Crystal record: Ti2Cu3NiAl2 (Pn-3m)

This crystal was built from TiCu2Al (Fm-3m) by replacing 25% of the Cu by Ni in an ordered pattern.

VASP relaxed the cell in r2SCAN, with PBE PAW potentials (Al, Ti_sv, Ni, Cu), a 500 eV cutoff, Gaussian smearing of 0.1 eV. A copy was also relaxed with PBEsol (VASP).

Computing times, on virtual CPUs of a shared Intel Xeon server
Method | k-points | One run
r2SCAN (VASP) | 5×5×5 | not given
PBEsol (VASP) | 5×5×5 | not given
PBEsol+DMFT (w2dynamics) | 6×6×6 | 11 min on 8 CPUs
One run is the wall time to compute the 16-atom cell from scratch, at fixed geometry with those k-points, plus any analysis of its bands, orbitals and charges, which differs between methods. DMFT's k-points and times are for primitive cells, which can have fewer atoms, and one run covers its bands and all the iterations of its loop.

The properties listed below are for a state with no moment on Ni. Optical values are for the mean permittivity over polarisations, from direct transitions, broadened by 0.1 eV or more, and lack excitons, local fields and phonons. They have a k-mesh of their own (8×8×8), which can leave them a few per cent off. Free electrons have Gaussian fillings of 0.2 eV here, and an assumed damping of 0.1 eV. In tests on known metals, the reflectance of orange or red light was typically 5 points off, but up to 30 in coloured ones such as copper and gold. In tests on known crystals, the index and extinction at 193 nm were typically 0.1 off, and at times 0.6. The density of states is a broadened average over interpolated bands, and can be 20% or more from the value at the Fermi level itself.

The crystal is cubic (Pn-3m). Its primitive cell in POSCAR format:
Ti2Cu3NiAl2
1.0
-5.947 0 0
0 0 -5.947
0 -5.947 0
Al Ti Ni Cu
4 4 2 6
Direct
0.5 0.5 0.5
0.5 0 0
0 0.5 0
0 0 0.5
0 0 0
0 0.5 0.5
0.5 0 0.5
0.5 0.5 0
0.75 0.75 0.75
0.25 0.25 0.25
0.75 0.25 0.25
0.25 0.75 0.25
0.25 0.25 0.75
0.25 0.75 0.75
0.75 0.25 0.75
0.75 0.75 0.25

Property | r2SCAN | PBEsol
Formation energy (eV/atom) | −0.425 | −0.410
Volume per atom (Å³) | 13.15 | 13.00
Reflectance at 589 nm (%) | 38.6 | 43.3
Refractive index at 589 nm | 2.86 | 3.20
Extinction coefficient at 193 nm | 2.51 | 2.43
Density of states within 0.4 eV of E_F (states/eV per atom) | 0.40 | 0.44

It has no band gap in r2SCAN, and the states at the Fermi level are mainly Ti d and Ni d. The force field EAM disagrees on the volume per atom, giving 14.31 Å³. Dynamical mean-field theory (PBEsol+DMFT in w2dynamics; U = 8.5 eV and J = 0.93 eV on Ni d; U = 3.7 eV and J = 0.57 eV on Ti d) describes the paramagnet at 600 K. Such results depend on U and J. The paramagnet is a Fermi liquid. It has a mass enhancement of 1.2 and no large unscreened d moment.